Crystal record: CsIn2ClBr2 (I4/mmm)

CsIn2ClBr2 was derived from KIn2ClBr2 (I4/mmm) by replacing K by Cs.

The geometry is from r2SCAN (our DFT code, 500 eV cutoff) under symmetry constraints. Single-point runs followed with G0W0@r2SCAN (VASP). Values from PBEsol (our DFT code) follow a separate relaxation.

Computing times, on virtual CPUs of a shared AMD EPYC server
Method | k-points | One run
r2SCAN (our DFT code) | 5×5×5 | 34 s on 1 CPU
PBEsol (our DFT code) | 5×5×5 | 18 s on 1 CPU
r2SCAN (our DFT code, second run) | 5×5×5 | 18 s on 1 CPU
DD-PBE0 (VASP) | 3×3×3 | not given
HSE06 (our DFT code) | 4×4×4 | 28 s on 2 CPUs
G0W0@r2SCAN (VASP) | 4×4×4 | not given
evGW@r2SCAN (VASP) | 2×2×2 | not given
One run is the wall time to compute the 6-atom cell from scratch, at fixed geometry with those k-points, plus any analysis of its bands, orbitals and charges, which differs between methods. One run of DD-PBE0 (VASP) leaves out the run for its permittivity. Semilocal runs correct the energies, forces and stresses of HSE06 (our DFT code) for a coarse k-mesh, and a single run's time leaves them out.

The G0W0@r2SCAN gap is rough, as its basis and k-mesh aren't fully converged. The formation energy's elemental references include the Br2 molecule.

The crystal is tetragonal (I4/mmm). Its primitive cell in extended XYZ format, in Å:
6
Lattice="0 -4.7771 0 -4.7771 0 0 2.3885 -2.3885 -10.19" pbc="T T T"
Cl -2.389 -2.389 0
Cs 0 0 0
Br -2.389 -2.389 -6.524
Br 0 -4.777 -3.666
In -2.389 -2.389 -3.401
In 0 -4.777 -6.789

Property | Method and value
Band gap (eV) | r2SCAN gives 2.33, G0W0@r2SCAN gives 3.52, PBEsol gives 1.77
Formation energy (eV/atom) | r2SCAN gives −1.274, PBEsol gives −1.114
Volume per atom (Å³) | r2SCAN gives 38.76, PBEsol gives 36.53
Harmonic-mean hole mass (m_e) | r2SCAN gives 0.54, PBEsol gives 0.43
Mean electronic permittivity | r2SCAN gives 4.11, PBEsol gives 4.80

In r2SCAN the gap is nearly direct; the valence edge is mainly In s and Br p; the conduction edge is mainly In p. evGW@r2SCAN tends to overestimate gaps. The self-consistent evGW@r2SCAN in the program VASP gives a band gap of 3.76 eV.

At 0 K, r2SCAN finds it unstable, with imaginary vibration at the zone centre (down to 35i cm⁻¹), though local-orbital PBEsol in the program SIESTA finds no imaginary vibration at the zone centre.